Trigonal La2TiBiO6 from first principles

The starting structure is that of BiFeO3 (R3c), with half of the Bi replaced by Ti and Fe replaced by La in one ordered arrangement.

Method
VASP relaxed the cell in PBE, with PBE PAW potentials (O, Ti_sv, La, Bi_d), a 520 eV cutoff, Gaussian smearing of 0.1 eV. A copy was also relaxed with the machine-learned potential SevenNet-0.

Computing times, on virtual CPUs of a shared server
Method | k-points | One run
PBE (VASP) | 6×6×6 | 2.6 min on 6 CPUs
SevenNet-0 | n/a | under 1 s on 1 CPU
One run is the wall time to compute the 10-atom cell from scratch, at fixed geometry with those k-points, plus any analysis of its bands, orbitals and charges, which differs between methods.

Spin-orbit coupling is left out of the properties listed below, though the crystal holds Bi. The spins were started parallel, and another order may lie lower.

Structure
The crystal is trigonal (R3). Its primitive cell in JSON:
{"lattice_angstrom": [[2.9854, 1.7236, 5.3346], [-2.9854, 1.7236, 5.3346], [0.0, -3.4472, 5.3346]], "species": ["O", "O", "O", "O", "O", "O", "Ti", "La", "La", "Bi"], "fractional": [[0.1831, 0.751, 0.4675], [0.751, 0.4675, 0.1831], [0.4675, 0.1831, 0.751], [0.5922, 0.8906, 0.3525], [0.8906, 0.3525, 0.5922], [0.3525, 0.5922, 0.8906], [0.5186, 0.5186, 0.5186], [0.2063, 0.2063, 0.2063], [0.729, 0.729, 0.729], [0.9631, 0.9631, 0.9631]]}

Properties
Property | Method and value
Band gap (eV) | PBE gives 0.67
Formation energy (eV/atom) | PBE gives −2.750, SevenNet-0 gives −2.782
Spin moment per atom (μB) | PBE gives 0.10
Volume per atom (Å³) | PBE gives 16.47, SevenNet-0 gives 16.22

In PBE the valence edge is mainly Bi p and O p; the conduction edge is mainly Bi p, O p and Ti d. Local-orbital PBEsol in the program CP2K disagrees on the band gap, giving 0.00 eV.

Stability
At 0 K, SevenNet-0 finds a vibration that is very soft or unstable.